Computed properties of Ir3Rh2Cu2 (Imm2)

This crystal was built from Co5Cu2 (Immm; itself made from Co by substitution) by replacing Co by Rh, then replacing 60% of the Rh by Ir in an ordered pattern.

Structure relaxed by r2SCAN in our DFT code. Also run on that structure: the hybrid HSE06 (our DFT code) and the hybrid HSE12 (our DFT code). Relaxed separately: the machine-learned potential PET-OMAD-S.

Computing times, on virtual CPUs of a shared AMD EPYC server
Method | k-points | One run
r2SCAN (our DFT code) | 13×13×13 | 3.1 min on 2 CPUs
r2SCAN (VASP) | 13×13×13 | not given
MS-B86bl (VASP) | 13×13×13 | not given
r2SCAN+D3(BJ) (our DFT code) | 13×13×13 | 2.1 min on 2 CPUs
HSE06 (our DFT code) | 11×11×11 | 1.7 min on 16 CPUs
HSE12 (our DFT code) | 11×11×11 | 2.3 min on 16 CPUs
PET-OMAD-S | n/a | under 1 s on 1 CPU
One run is the wall time to compute the 7-atom cell from scratch, at fixed geometry with those k-points, plus any analysis of its bands, orbitals and charges, which differs between methods.

HSE06 tends to make a metal's bands too wide and its moments too large, so a GGA is often nearer to measurement. HSE12 tends to make a metal's bands too wide and its moments too large, so a GGA is often nearer to measurement. HSE12 is a refit of the screened hybrid HSE06, with more exact exchange. The density of states is a broadened average over interpolated bands, and can be 20% or more from the value at the Fermi level itself.

The crystal is orthorhombic (Imm2). Its primitive cell in JSON:
{"lattice_angstrom": [[0.0, 0.0, 2.6934], [0.0, 3.7609, 0.0], [-9.2582, -1.8804, -1.3467]], "species": ["Ir", "Ir", "Ir", "Rh", "Rh", "Cu", "Cu"], "fractional": [[0.9272, 0.9272, 0.8543], [0.7854, 0.7854, 0.5707], [0.0728, 0.0728, 0.1456], [0.2152, 0.2152, 0.4304], [0.4999, 0.4999, 0.9998], [0.3569, 0.3569, 0.7138], [0.6427, 0.6427, 0.2854]]}

At 0 K, PET-OMAD-S finds no imaginary vibration in a supercell of 56 atoms.

Property | Method and value
Volume per atom (Å³) | r2SCAN gives 13.40, PET-OMAD-S gives 13.21
Bulk modulus (GPa) | PET-OMAD-S gives 278
Density of states within 0.4 eV of E_F (states/eV per atom) | r2SCAN gives 1.04, HSE06 gives 0.76, HSE12 gives 0.65

It has no band gap in r2SCAN, and the states at the Fermi level are mainly Ir d and Rh d. It has none in HSE06 or HSE12 either.